Relaxed structures: Ga2AlInAs3Sb

Biaxial strain was applied to Ga2AlInAs3Sb in the (100) plane. Positive strain is tensile. Indices refer to the conventional cell of the ordered crystal (Cm). The atoms and the rest of the lattice relaxed, so that the only stress is the imposed one.

Ga2AlInAs3Sb (Cm), relaxed in vdW-DF2 (VASP):
{"group": "Cm", "cell": {"a": 8.693, "b": 8.691, "c": 7.489, "beta": 125.16}, "sites": [["Al", "2a", 0.2321, 0, 0.989], ["As", "2a", 0.1432, 0, 0.2576], ["As", "4b", 0.1216, 0.2366, 0.7439], ["Ga", "4b", 0.2544, 0.2393, 0.5073], ["In", "2a", 0.2584, 0.5, 0.9944], ["Sb", "2a", 0.1143, 0.5, 0.2565]]}

Ga2AlInAs3Sb (Cm), relaxed in HSEsol+SOC (our DFT code):
{"group": "Cm", "cell": {"a": 8.26, "b": 8.278, "c": 7.143, "beta": 125.04}, "sites": [["Al", "2a", 0.232, 0, 0.9891], ["As", "2a", 0.1425, 0, 0.261], ["As", "4b", 0.1199, 0.2392, 0.741], ["Ga", "4b", 0.2546, 0.2388, 0.508], ["In", "2a", 0.2587, 0.5, 0.993], ["Sb", "2a", 0.1178, 0.5, 0.2589]]}

Ga2AlInAs3Sb (Cm), -1% biaxial strain in the (100) plane, relaxed in r2SCAN (our DFT code):
{"group": "Cm", "cell": {"a": 8.331, "b": 8.261, "c": 7.126, "beta": 124.64}, "sites": [["Al", "2a", 0.2328, 0, 0.9894], ["As", "2a", 0.1426, 0, 0.2607], ["As", "4b", 0.1186, 0.2384, 0.7403], ["Ga", "4b", 0.2554, 0.2389, 0.5087], ["In", "2a", 0.2607, 0.5, 0.994], ["Sb", "2a", 0.1159, 0.5, 0.2579]]}

Ga2AlInAs3Sb (Cm), -1% biaxial strain in the (100) plane, relaxed in PBEsol (our DFT code):
{"group": "Cm", "cell": {"a": 8.309, "b": 8.24, "c": 7.11, "beta": 124.62}, "sites": [["Al", "2a", 0.2327, 0, 0.9893], ["As", "2a", 0.1423, 0, 0.2609], ["As", "4b", 0.1185, 0.239, 0.74], ["Ga", "4b", 0.2555, 0.2389, 0.5088], ["In", "2a", 0.261, 0.5, 0.9942], ["Sb", "2a", 0.1161, 0.5, 0.258]]}

Ga2AlInAs3Sb (Cm), -1% biaxial strain in the (100) plane, relaxed in vdW-DF2 (VASP):
{"group": "Cm", "cell": {"a": 8.691, "b": 8.605, "c": 7.414, "beta": 124.77}, "sites": [["Al", "2a", 0.2329, 0, 0.9895], ["As", "2a", 0.1424, 0, 0.2573], ["As", "4b", 0.1207, 0.2367, 0.7432], ["Ga", "4b", 0.2552, 0.2395, 0.5079], ["In", "2a", 0.2597, 0.5, 0.9952], ["Sb", "2a", 0.1132, 0.5, 0.2558]]}

Ga2AlInAs3Sb (Cm), -1% biaxial strain in the (100) plane, relaxed in HSEsol+SOC (our DFT code):
{"group": "Cm", "cell": {"a": 8.261, "b": 8.195, "c": 7.072, "beta": 124.63}, "sites": [["Al", "2a", 0.2331, 0, 0.9895], ["As", "2a", 0.1418, 0, 0.2606], ["As", "4b", 0.1186, 0.2393, 0.7402], ["Ga", "4b", 0.2554, 0.2389, 0.5087], ["In", "2a", 0.2606, 0.5, 0.994], ["Sb", "2a", 0.1166, 0.5, 0.258]]}

Ga2AlInAs3Sb (Cm), +1% biaxial strain in the (100) plane, relaxed in r2SCAN (our DFT code):
{"group": "Cm", "cell": {"a": 8.333, "b": 8.428, "c": 7.211, "beta": 124.8}, "sites": [["Al", "2a", 0.2424, 0, 0.0115], ["As", "2a", 0.3826, 0.5, 0.7386], ["As", "4b", 0.3791, 0.2383, 0.2581], ["Ga", "4b", 0.2465, 0.2614, 0.4928], ["In", "2a", 0.2651, 0.5, 0.0079], ["Sb", "2a", 0.3587, 0, 0.7404]]}

Ga2AlInAs3Sb (Cm), +1% biaxial strain in the (100) plane, relaxed in PBEsol (our DFT code):
{"group": "Cm", "cell": {"a": 8.305, "b": 8.407, "c": 7.189, "beta": 124.74}, "sites": [["Al", "2a", 0.2575, 0.5, 0.9881], ["As", "2a", 0.1176, 0, 0.2619], ["As", "4b", 0.1209, 0.2611, 0.7417], ["Ga", "4b", 0.2537, 0.2387, 0.5073], ["In", "2a", 0.2347, 0, 0.9923], ["Sb", "2a", 0.141, 0.5, 0.2597]]}

Ga2AlInAs3Sb (Cm), +1% biaxial strain in the (100) plane, relaxed in vdW-DF2 (VASP):
{"group": "Cm", "cell": {"a": 8.699, "b": 8.778, "c": 7.51, "beta": 124.95}, "sites": [["Al", "2a", 0.2429, 0, 0.0116], ["As", "2a", 0.3861, 0.5, 0.7423], ["As", "4b", 0.3777, 0.2366, 0.2554], ["Ga", "4b", 0.2471, 0.2607, 0.4932], ["In", "2a", 0.2633, 0.5, 0.0062], ["Sb", "2a", 0.3581, 0, 0.7429]]}

Ga2AlInAs3Sb (Cm), +1% biaxial strain in the (100) plane, relaxed in HSEsol+SOC (our DFT code):
{"group": "Cm", "cell": {"a": 8.26, "b": 8.361, "c": 7.151, "beta": 124.74}, "sites": [["Al", "2a", 0.2575, 0.5, 0.9886], ["As", "2a", 0.1182, 0, 0.2615], ["As", "4b", 0.1208, 0.2608, 0.7419], ["Ga", "4b", 0.2535, 0.2387, 0.5072], ["In", "2a", 0.235, 0, 0.992], ["Sb", "2a", 0.1407, 0.5, 0.2597]]}

Ga2AlInAs3Sb (Cm), +2% biaxial strain in the (100) plane, relaxed in r2SCAN (our DFT code):
{"group": "Cm", "cell": {"a": 8.336, "b": 8.512, "c": 7.189, "beta": 124.14}, "sites": [["Al", "2a", 0.2579, 0.5, 0.988], ["As", "2a", 0.117, 0, 0.2618], ["As", "4b", 0.1207, 0.2617, 0.7427], ["Ga", "4b", 0.2536, 0.2386, 0.5066], ["In", "2a", 0.2357, 0, 0.9914], ["Sb", "2a", 0.1409, 0.5, 0.2603]]}

Ga2AlInAs3Sb (Cm), +2% biaxial strain in the (100) plane, relaxed in PBEsol (our DFT code):
{"group": "Cm", "cell": {"a": 8.306, "b": 8.49, "c": 7.165, "beta": 124.06}, "sites": [["Al", "2a", 0.258, 0.5, 0.9873], ["As", "2a", 0.1172, 0, 0.2624], ["As", "4b", 0.1205, 0.2611, 0.7426], ["Ga", "4b", 0.2539, 0.2385, 0.5066], ["In", "2a", 0.2355, 0, 0.9915], ["Sb", "2a", 0.1407, 0.5, 0.2605]]}

Ga2AlInAs3Sb (Cm), +2% biaxial strain in the (100) plane, relaxed in vdW-DF2 (VASP):
{"group": "Cm", "cell": {"a": 8.705, "b": 8.865, "c": 7.492, "beta": 124.33}, "sites": [["Al", "2a", 0.2573, 0.5, 0.9878], ["As", "2a", 0.1134, 0, 0.2579], ["As", "4b", 0.1222, 0.2634, 0.7453], ["Ga", "4b", 0.2529, 0.2392, 0.5063], ["In", "2a", 0.2374, 0, 0.9934], ["Sb", "2a", 0.1417, 0.5, 0.2576]]}

Ga2AlInAs3Sb (Cm), +2% biaxial strain in the (100) plane, relaxed in HSEsol+SOC (our DFT code):
{"group": "Cm", "cell": {"a": 8.262, "b": 8.444, "c": 7.128, "beta": 124.07}, "sites": [["Al", "2a", 0.2579, 0.5, 0.9881], ["As", "2a", 0.1179, 0, 0.262], ["As", "4b", 0.1204, 0.2608, 0.7426], ["Ga", "4b", 0.2536, 0.2386, 0.5065], ["In", "2a", 0.2359, 0, 0.9912], ["Sb", "2a", 0.1403, 0.5, 0.2605]]}

Ga2AlInAs3Sb (Cm), +2% biaxial strain in the (100) plane, other dimensions held, relaxed in r2SCAN (our DFT code):
{"group": "Cm", "cell": {"a": 8.386, "b": 8.512, "c": 7.251, "beta": 124.57}, "sites": [["Al", "2a", 0.2576, 0.5, 0.9884], ["As", "2a", 0.1173, 0, 0.2613], ["As", "4b", 0.1209, 0.2616, 0.7423], ["Ga", "4b", 0.2534, 0.2387, 0.5069], ["In", "2a", 0.2354, 0, 0.9921], ["Sb", "2a", 0.1411, 0.5, 0.2597]]}

Ga2AlInAs3Sb (Cm), +2% biaxial strain in the (100) plane, other dimensions held, relaxed in PBEsol (our DFT code):
{"group": "Cm", "cell": {"a": 8.362, "b": 8.49, "c": 7.232, "beta": 124.53}, "sites": [["Al", "2a", 0.2576, 0.5, 0.9879], ["As", "2a", 0.1176, 0, 0.2617], ["As", "4b", 0.1208, 0.261, 0.7422], ["Ga", "4b", 0.2536, 0.2387, 0.507], ["In", "2a", 0.2352, 0, 0.9921], ["Sb", "2a", 0.1408, 0.5, 0.2599]]}

Ga2AlInAs3Sb (Cm), +2% biaxial strain in the (100) plane, other dimensions held, relaxed in vdW-DF2 (VASP):
{"group": "Cm", "cell": {"a": 8.751, "b": 8.865, "c": 7.545, "beta": 124.69}, "sites": [["Al", "2a", 0.2572, 0.5, 0.9882], ["As", "2a", 0.1136, 0, 0.2575], ["As", "4b", 0.1224, 0.2634, 0.7451], ["Ga", "4b", 0.2528, 0.2393, 0.5065], ["In", "2a", 0.2372, 0, 0.9938], ["Sb", "2a", 0.1418, 0.5, 0.2571]]}

Ga2AlInAs3Sb (Cm), +2% biaxial strain in the (100) plane, other dimensions held, relaxed in HSEsol+SOC (our DFT code):
{"group": "Cm", "cell": {"a": 8.315, "b": 8.444, "c": 7.192, "beta": 124.52}, "sites": [["Al", "2a", 0.2576, 0.5, 0.9886], ["As", "2a", 0.1182, 0, 0.2614], ["As", "4b", 0.1207, 0.2607, 0.7422], ["Ga", "4b", 0.2534, 0.2388, 0.5069], ["In", "2a", 0.2355, 0, 0.9919], ["Sb", "2a", 0.1404, 0.5, 0.2599]]}
